Relaxed structures: U2Ni3Al

Films of U2Ni3Al with (10-10) faces were cut to different thicknesses. Each has the bulk's composition, and bare surfaces. Indices refer to the conventional cell of the ordered crystal (P63/mmc). The in-plane lattice was held at the bulk's, and all atoms relaxed.

The (10-10) surface of U2Ni3Al (P63/mmc), 4.5 Å film, spin-polarized, relaxed in PBEsol:
12
Lattice="5.143 0 0 0 7.6271 0 0 0 16.0671" pbc="T T F"
U 0 0.594 6.596
Ni 2.572 1.907 6.577
U 0 3.219 6.596
Ni 1.214 5.72 7.33
Ni 3.929 5.72 7.33
Al 2.572 0 8.034
Al 2.572 3.814 8.034
Ni 1.214 1.907 8.737
Ni 3.929 1.907 8.737
U 0 4.408 9.471
Ni 2.572 5.72 9.49
U 0 7.033 9.471

The (10-10) surface of U2Ni3Al (P63/mmc), 4.5 Å film, spin-polarized, relaxed in r2SCAN (doubtful):
12
Lattice="5.2384 0 0 0 7.6387 0 0 0 16.0671" pbc="T T F"
U 0 0.378 6.393
U 0 3.441 6.393
Ni 2.619 1.91 6.509
Ni 1.204 5.729 7.527
Ni 4.035 5.729 7.527
Al 2.619 0 8.034
Al 2.619 3.819 8.034
Ni 1.204 1.91 8.54
Ni 4.035 1.91 8.54
Ni 2.619 5.729 9.558
U 0 4.197 9.674
U 0 7.261 9.674

The (10-10) surface of U2Ni3Al (P63/mmc), 8.9 Å film, spin-polarized, relaxed in PBEsol:
24
Lattice="5.143 0 0 0 7.6271 0 0 0 20.5218" pbc="T T F"
U 0 0.688 6.505
U 0 3.125 6.505
Ni 2.572 1.907 6.626
Ni 1.196 5.72 7.367
Ni 3.947 5.72 7.367
Al 2.572 3.858 7.967
Al 2.572 7.583 7.967
Ni 1.246 1.907 8.78
Ni 3.897 1.907 8.78
U 0 4.399 9.534
U 0 7.041 9.534
Ni 2.572 5.72 9.613
Ni 0 1.907 10.909
U 2.572 0.586 10.988
U 2.572 3.228 10.988
Ni 1.326 5.72 11.742
Ni 3.817 5.72 11.742
Al 0 0.044 12.555
Al 0 3.769 12.555
Ni 1.376 1.907 13.155
Ni 3.767 1.907 13.155
Ni 0 5.72 13.896
U 2.572 4.502 14.017
U 2.572 6.939 14.017

The (10-10) surface of U2Ni3Al (P63/mmc), 8.9 Å film, spin-polarized, relaxed in r2SCAN (doubtful):
24
Lattice="5.2384 0 0 0 7.6387 0 0 0 20.5218" pbc="T T F"
U 0 0.563 6.356
U 0 3.257 6.356
Ni 2.619 1.91 6.599
Ni 1.209 5.729 7.327
Ni 4.029 5.729 7.327
Al 2.619 3.865 7.927
Al 2.619 7.593 7.927
Ni 1.253 1.91 8.712
Ni 3.986 1.91 8.712
U 0 4.393 9.528
U 0 7.065 9.528
Ni 2.619 5.729 9.607
Ni 0 1.91 10.914
U 2.619 0.573 10.994
U 2.619 3.246 10.994
Ni 1.366 5.729 11.809
Ni 3.872 5.729 11.809
Al 0 0.045 12.595
Al 0 3.774 12.595
Ni 1.41 1.91 13.195
Ni 3.828 1.91 13.195
Ni 0 5.729 13.922
U 2.619 4.382 14.166
U 2.619 7.076 14.166
